Relaxed structures: Y5Co2Si

In Y5Co2Si, one Y atom in 20 (5-fold site) was replaced by Ca, La or Hf. All runs used one cell of 32 atoms, in which the atoms and the lattice relaxed.

Y5Co2Si (Fmmm), relaxed in PBEsol:
{"group": "Fmmm", "cell": {"a": 10.347, "b": 10.357, "c": 13.162}, "sites": [["Co", "8g", 0.1129, 0, 0], ["Co", "8h", 0, 0.1127, 0.5], ["Si", "8f", 0.25, 0.25, 0.25], ["Y", "8e", 0.25, 0.25, 0], ["Y", "16m", 0, 0.1691, 0.1414], ["Y", "16n", 0.1691, 0, 0.3585]]}

Ca substituting for Y (5-fold site) in Y5Co2Si (Fmmm), 1 in 20, relaxed in PBEsol:
32
Lattice="-3.6422 3.6269 -6.6703 3.6269 -3.6422 -6.6703 -7.326 -7.326 -0.0158" pbc="T T T"
Y -4.923 -6.092 -11.474
Y -2.409 -1.263 -11.46
Si -7.341 -7.328 -10.036
Si -3.645 -3.681 -9.981
Y -4.937 -8.572 -8.603
Y -2.455 -6.089 -8.598
Y -1.27 -2.408 -8.561
Y -2.423 1.212 -8.551
Y -6.063 -4.941 -8.533
Y -4.909 -1.274 -8.516
Y -3.699 -10.954 -6.688
Co -2.9 -8.156 -6.737
Y -7.32 -7.334 -6.688
Y -0.094 -7.254 -6.659
Co -4.522 -6.534 -6.737
Co -8.15 -4.516 -6.677
Co -0.776 -4.411 -6.733
Y -3.62 -3.728 -6.659
Co -6.51 -2.875 -6.674
Co 0.826 -2.808 -6.666
Co -2.833 -0.845 -6.666
Co -4.479 0.802 -6.666
Y -4.947 -8.581 -4.813
Y -6.085 -4.915 -4.804
Y -1.256 -2.402 -4.79
Y -4.905 -1.271 -4.828
Y -2.409 1.226 -4.801
Ca -2.464 -6.099 -4.707
Si -7.32 -7.333 -3.366
Si -3.674 -3.638 -3.311
Y -4.933 -6.055 -1.862
Y -2.4 -1.263 -1.891

La substituting for Y (5-fold site) in Y5Co2Si (Fmmm), 1 in 20, relaxed in PBEsol:
32
Lattice="-3.6652 3.7406 -6.546 3.7406 -3.6652 -6.546 -7.3124 -7.3124 0.0786" pbc="T T T"
Y -4.797 -6.059 -11.161
Y -2.352 -1.161 -11.216
Si -3.554 -3.618 -9.776
Si 0.049 0.045 -9.794
Y -4.887 -1.184 -8.461
Y -1.179 -2.388 -8.364
Y -2.389 1.314 -8.375
Y -2.34 -6.043 -8.323
Y -6.032 -4.843 -8.345
Y -4.758 -8.461 -8.226
Co -6.451 -2.748 -6.559
Co -2.625 -8.262 -6.47
Co -4.559 -6.328 -6.47
Co -0.725 -4.428 -6.53
Y -3.645 -3.557 -6.535
Co 0.901 -2.802 -6.5
Co -2.835 -0.756 -6.534
Y 0.019 0.048 -6.536
Y -7.26 0.058 -6.535
Co -4.459 0.868 -6.534
Y -3.655 3.722 -6.536
Co -8.097 -4.394 -6.441
La -2.498 -6.201 -4.814
Y -1.198 -2.39 -4.67
Y -4.89 -1.187 -4.656
Y -2.404 1.299 -4.654
Y -4.903 -8.606 -4.649
Y -6.097 -4.835 -4.615
Si -3.656 -3.592 -3.23
Si 0.008 0.011 -3.248
Y -4.881 -6.07 -1.799
Y -2.426 -1.217 -1.818

Hf substituting for Y (5-fold site) in Y5Co2Si (Fmmm), 1 in 20, relaxed in PBEsol:
32
Lattice="-3.6615 3.6566 -6.4934 3.6566 -3.6615 -6.4934 -7.3142 -7.3142 -0.0051" pbc="T T T"
Y -3.66 -3.664 -12.969
Y -2.454 -1.217 -11.171
Y -4.898 -6.068 -11.135
Si -3.712 -3.616 -9.788
Si -7.315 -7.319 -9.731
Y -6.086 -4.854 -8.376
Y -4.934 -1.275 -8.396
Y -2.422 1.237 -8.365
Y -4.874 -8.533 -8.274
Y -2.463 -6.122 -8.31
Y -1.227 -2.443 -8.313
Y -7.33 -7.298 -6.503
Co -8.142 -4.483 -6.508
Y -10.957 -3.671 -6.503
Y -3.661 -3.657 -6.475
Co -6.513 -2.854 -6.472
Co 0.848 -2.811 -6.501
Co -2.849 -0.804 -6.499
Co -4.463 0.81 -6.499
Co -2.694 -8.153 -6.426
Co -4.494 -6.353 -6.426
Co -0.989 -4.648 -6.431
Hf -2.46 -6.119 -4.799
Y -4.819 -8.478 -4.689
Y -1.215 -2.451 -4.677
Y -6.066 -4.896 -4.641
Y -4.902 -1.243 -4.632
Y -2.424 1.236 -4.63
Si -3.614 -3.709 -3.295
Si -7.316 -7.313 -3.237
Y -4.852 -6.084 -1.883
Y -2.44 -1.225 -1.82

Hf substituting for Y (5-fold site) in Y5Co2Si (Fmmm), 1 in 20, relaxed in HSE06:
32
Lattice="-3.7108 3.6775 -6.6265 3.6775 -3.7108 -6.6265 -7.4156 -7.4156 -0.0372" pbc="T T T"
Y -2.518 -1.259 -11.459
Y -4.961 -6.167 -11.334
Si -3.779 -3.641 -9.969
Si -0.029 -0.046 -9.965
Y -6.212 -4.922 -8.613
Y -4.965 -1.271 -8.612
Y -2.459 1.235 -8.618
Y -4.997 -8.691 -8.437
Y -2.574 -6.268 -8.426
Y -1.263 -2.491 -8.45
Co -8.216 -4.522 -6.784
Y -7.471 -7.303 -6.668
Y -10.997 -3.777 -6.668
Co 0.82 -2.875 -6.677
Co -2.666 -8.306 -6.553
Co -4.612 -6.36 -6.553
Co -1.069 -4.763 -6.586
Y -3.804 -3.725 -6.61
Co -2.942 -0.765 -6.635
Y -7.419 -0.11 -6.61
Co -4.459 0.752 -6.635
Co -6.698 -3.004 -6.51
Hf -2.521 -6.215 -4.963
Y -4.853 -8.547 -4.922
Y -1.243 -2.501 -4.833
Y -6.15 -4.945 -4.708
Y -4.962 -1.268 -4.682
Y -2.517 1.177 -4.673
Si -3.625 -3.763 -3.343
Si -0.029 -0.012 -3.338
Y -4.906 -6.195 -1.987
Y -2.474 -1.247 -1.824

Hf substituting for Y (5-fold site) in Y5Co2Si (Fmmm), 1 in 20, relaxed in HSEsol:
32
Lattice="-3.6921 3.665 -6.4803 3.665 -3.6921 -6.4803 -7.3653 -7.3653 -0.0301" pbc="T T T"
Y -3.731 -3.749 -12.956
Y -2.534 -1.227 -11.201
Y -4.935 -6.115 -11.113
Si -3.754 -3.627 -9.748
Si -0.012 -0.033 -9.732
Y -6.162 -4.9 -8.383
Y -4.936 -1.258 -8.374
Y -2.433 1.245 -8.419
Y -4.907 -8.585 -8.253
Y -2.528 -6.207 -8.301
Y -1.232 -2.506 -8.261
Co -8.255 -4.577 -6.611
Y -7.416 -7.334 -6.508
Y -11.013 -3.737 -6.508
Y -3.735 -3.718 -6.476
Co 0.915 -2.764 -6.509
Co -2.901 -0.744 -6.491
Co -4.422 0.778 -6.491
Co -2.621 -8.203 -6.405
Co -4.525 -6.299 -6.405
Co -1.1 -4.779 -6.441
Co -6.721 -3.042 -6.407
Y -4.802 -8.481 -4.787
Hf -2.499 -6.177 -4.798
Y -1.213 -2.52 -4.721
Y -6.102 -4.921 -4.632
Y -4.912 -1.233 -4.63
Y -2.474 1.205 -4.567
Si -3.613 -3.741 -3.268
Si -0.019 0.002 -3.252
Y -4.886 -6.148 -1.903
Y -2.492 -1.219 -1.781
